Crystal record: BaBiS3 (P-1)

BaBiS3 was modelled from BaBiO3 (P-1) by replacing O by S.

How was it computed?
VASP relaxed the cell in PBEsol, with PBE PAW potentials (S, Ba_sv_GW, Bi_d), a 520 eV cutoff, Gaussian smearing of 0.1 eV. A copy was also relaxed with the machine-learned potential MACE-MPA-0.

Computing times, on virtual CPUs of a shared Intel Xeon server
Method | k-points | One run
PBEsol (VASP) | 6×6×6 | 2.5 min on 12 CPUs
r2SCAN (VASP) | 6×6×6 | 5.8 min on 12 CPUs
MACE-MPA-0 | n/a | under 1 s on 1 CPU
One run is the wall time to compute the 10-atom cell from scratch, at fixed geometry with those k-points, plus any analysis of its bands, orbitals and charges, which differs between methods.

An atom moved by 0.9 Å as the cell relaxed, so its bonds may not be those that it was built with. The cell's proportions changed by 27% as it relaxed. A machine-learned potential finds that this structure, once disturbed, distorts and gains at least 90 meV per atom. The formation energy's elemental references include the S8 molecule. The density of states is a broadened average over interpolated bands, and can be 20% or more from the value at the Fermi level itself.

Where are the atoms?
The crystal is triclinic (P-1). Its primitive cell in fractional coordinates:
a, b, c = 7.527, 7.547, 7.521 Å; α, β, γ = 49.55°, 81.93°, 60.43°
S 0.2097 0.0402 0.2505
S 0.7903 0.9598 0.7495
S 0.1473 0.4423 0.4282
S 0.8527 0.5577 0.5718
S 0.3569 0.7467 0.916
S 0.6431 0.2533 0.084
Ba 0.2176 0.536 0.7539
Ba 0.7824 0.464 0.2461
Bi 0 0 0
Bi 0.5 0 0.5

What is known of its stability?
At 0 K, MACE-MPA-0 finds it unstable, with imaginary vibration at the zone centre (down to 108i cm⁻¹).

What does the calculation predict?
Property | Method and value
Formation energy (eV/atom) | PBEsol gives −0.968, MACE-MPA-0 gives −0.946
Volume per atom (Å³) | PBEsol gives 27.22, MACE-MPA-0 gives 30.05
Bulk modulus (GPa) | MACE-MPA-0 gives 40
Density of states at E_F (states/eV per atom) | PBEsol gives 0.19

It has no band gap in PBEsol, and the states at the Fermi level are mainly S p.